Computed properties of LaMg2B (P6222)

LaMg2B was built from LaPt2B (P6222) by replacing Pt by Mg.

PBE: plane-wave DFT (VASP), gave the structure

Computing times, on virtual CPUs of a shared server
Method | k-points | One run
PBE (VASP) | 7×7×4 | 3.9 min on 1 CPU
One run is the wall time to compute the 12-atom cell from scratch, at fixed geometry with those k-points, plus any analysis of its bands, orbitals and charges, which differs between methods.

A machine-learned potential finds that this structure, once disturbed, distorts and gains at least 100 meV per atom. The density of states is a broadened average over interpolated bands, and can be 20% or more from the value at the Fermi level itself.

Property | PBE
Formation energy (eV/atom) | 0.231
Volume per atom (Å³) | 21.86
Density of states within 0.4 eV of E_F (states/eV per atom) | 0.75

It has no band gap in PBE. PBEsol in the program GPAW has no result, as it didn't converge within the allowed steps. Local-orbital PBE in the program CP2K has no result, as its relaxation didn't settle in 14 steps.

In PBE it is unstable against its elements.

The crystal is hexagonal (P6222). Its primitive cell in extended XYZ format, in Å:
12
Lattice="-3.0354 5.2575 0 -3.0354 -5.2575 0 0 0 8.2171" pbc="T T T"
B -1.518 -2.629 1.37
B -3.035 0 6.848
B -1.518 2.629 4.109
La -3.035 0 2.739
La -1.518 -2.629 5.478
La -1.518 2.629 0
Mg -1.366 0.789 5.478
Mg -3.035 -3.68 2.739
Mg -4.704 0.789 0
Mg -3.035 3.68 2.739
Mg -1.366 -0.789 0
Mg -4.704 -0.789 5.478